Relaxed structures: Mn2V2O7

Films of Mn2V2O7 with (010) faces were cut to different thicknesses. Each has the bulk's composition, and bare surfaces. Indices refer to the conventional cell of the ordered crystal (C2/m). The in-plane lattice was held at the bulk's, and all atoms relaxed.

The (010) surface of Mn2V2O7 (C2/m), 4.3 Å film, spin-polarized, relaxed in r2SCAN:
11
Lattice="4.9957 -0.0762 0 -1.2663 6.2973 0 0 0 16.1514" pbc="T T F"
Mn -0.633 3.149 6.619
O 0.645 1.607 6.661
O 3.084 4.614 6.661
O 2.498 -0.038 8.076
V 1.575 1.468 8.076
O 3.032 2.457 8.076
O 0.697 3.764 8.076
V 2.154 4.753 8.076
O 0.645 1.607 9.49
Mn -0.633 3.149 9.533
O 3.084 4.614 9.49

The (010) surface of Mn2V2O7 (C2/m), 8.5 Å film, spin-polarized, relaxed in r2SCAN:
22
Lattice="4.9957 -0.0762 0 -1.2663 6.2973 0 0 0 20.4019" pbc="T T F"
O 0.741 1.75 6.499
O 2.988 4.471 6.499
Mn -0.633 3.149 6.65
O 2.498 -0.038 7.62
V 1.652 1.474 7.902
V 2.077 4.747 7.902
O 3.066 2.48 8.161
O 0.664 3.741 8.161
O 0.692 1.323 9.308
O 3.037 4.898 9.308
Mn -0.633 3.149 9.728
Mn 0 0 10.674
O 3.671 1.75 11.094
O 0.059 4.471 11.094
O 1.297 0.593 12.241
O 2.433 5.629 12.241
V 2.711 1.598 12.5
V 1.019 4.623 12.5
O 1.865 3.111 12.782
Mn 0 0 13.752
O 3.621 1.322 13.903
O 0.108 4.899 13.903

The (010) surface of Mn2V2O7 (C2/m), 12.8 Å film, spin-polarized, relaxed in r2SCAN:
33
Lattice="4.9957 -0.0762 0 -1.2663 6.2973 0 0 0 24.6525" pbc="T T F"
O 0.724 1.734 6.462
O 3.005 4.487 6.462
Mn -0.633 3.149 6.582
O 2.498 -0.038 7.56
V 1.655 1.47 7.856
V 2.075 4.751 7.856
O 3.068 2.485 8.093
O 0.661 3.737 8.093
O 0.732 1.317 9.283
O 2.997 4.904 9.283
Mn -0.633 3.149 9.645
Mn 0 0 10.677
O 3.661 1.644 10.907
O 0.069 4.578 10.907
O 1.301 0.492 12.326
V 2.699 1.563 12.326
O 1.865 3.111 12.326
V 1.031 4.658 12.326
O 2.429 5.729 12.326
O 3.661 1.644 13.746
O 0.069 4.578 13.746
Mn 0 0 13.975
Mn -0.633 3.149 15.008
O 0.732 1.317 15.369
O 2.997 4.904 15.369
O 3.068 2.485 16.56
O 0.661 3.737 16.56
V 1.655 1.47 16.796
V 2.075 4.751 16.796
O 2.498 -0.038 17.092
Mn -0.633 3.149 18.07
O 0.724 1.734 18.19
O 3.005 4.487 18.19
